Y4Hf3Ge3O18 (Cm)

This crystal was derived from Y4Hf3Ti3O18 (Cm; itself made from La2Ti3O9 by substitution) by replacing Ti by Ge.

How was it computed?
We optimised the atoms and lattice with plane-wave r2SCAN in VASP, keeping the symmetry. We then ran the hybrid HSE06 (VASP) on the result.

Computing times, on virtual CPUs of a shared AMD EPYC server
Method | k-points | One run
r2SCAN (VASP) | 4×4×4 | 3.8 min on 8 CPUs
r2SCAN+rVV10 (VASP) | 4×4×4 | 8.4 min on 4 CPUs
r2SCAN0 (VASP) | 2×2×2 | 23 min on 8 CPUs
HSE06 (VASP) | 3×3×3 | 81 min on 16 CPUs
One run is the wall time to compute the 28-atom cell from scratch, at fixed geometry with those k-points, plus any analysis of its bands, orbitals and charges, which differs between methods. Semilocal runs correct the energies, forces and stresses of HSE06 (VASP) for a coarse k-mesh, and a single run's time leaves them out.

A machine-learned potential finds that this structure, once disturbed, distorts and gains at least 45 meV per atom. The HSE06 k-mesh is coarse, which can put its gap about 0.05 eV off.

Where are the atoms?
Monoclinic, Cm (No. 8), with a = 16.591 Å, b = 5.415 Å, c = 9.438 Å, β = 124.7°
O 2a (0.9839, 0, 0.458), 2a (0.1951, 0, 0.404), 2a (0.3726, 0, 0.239), 4b (0.0278, 0.236, 0.230), 4b (0.3307, 0.258, 0.430), 2a (0.4877, 0, 0.952), 4b (0.1467, 0.250, 0.095), 4b (0.3451, 0.248, 0.903), 4b (0.4849, 0.248, 0.727), 4b (0.1395, 0.270, 0.561), 2a (0.6505, 0, 0.835), 2a (0.8146, 0, 0.639)
Ge 2a (0.0831, 0, 0.415), 2a (0.5905, 0, 0.939), 2a (0.9188, 0, 0.565)
Y 2a (0.9971, 0, 0.990), 2a (0.3487, 0, 0.670), 2a (0.5100, 0, 0.537), 2a (0.6775, 0, 0.364)
Hf 2a (0.2552, 0, 0.249), 2a (0.4214, 0, 0.093), 2a (0.7436, 0, 0.763)

What is known of its stability?
At 0 K, the machine-learned potential MACE-MPA-0 finds it unstable, with imaginary vibration at the zone centre (down to 162i cm⁻¹).

What does the calculation predict?
Method | Band gap (eV) | Formation energy (eV/atom) | Volume per atom (Å³) | Harmonic-mean hole mass (m_e)
r2SCAN | 4.35 | −3.146 | 12.45 | n/a
HSE06 | 5.45 | n/a | n/a | 1.47

In r2SCAN the gap is indirect; the valence edge is mainly O p.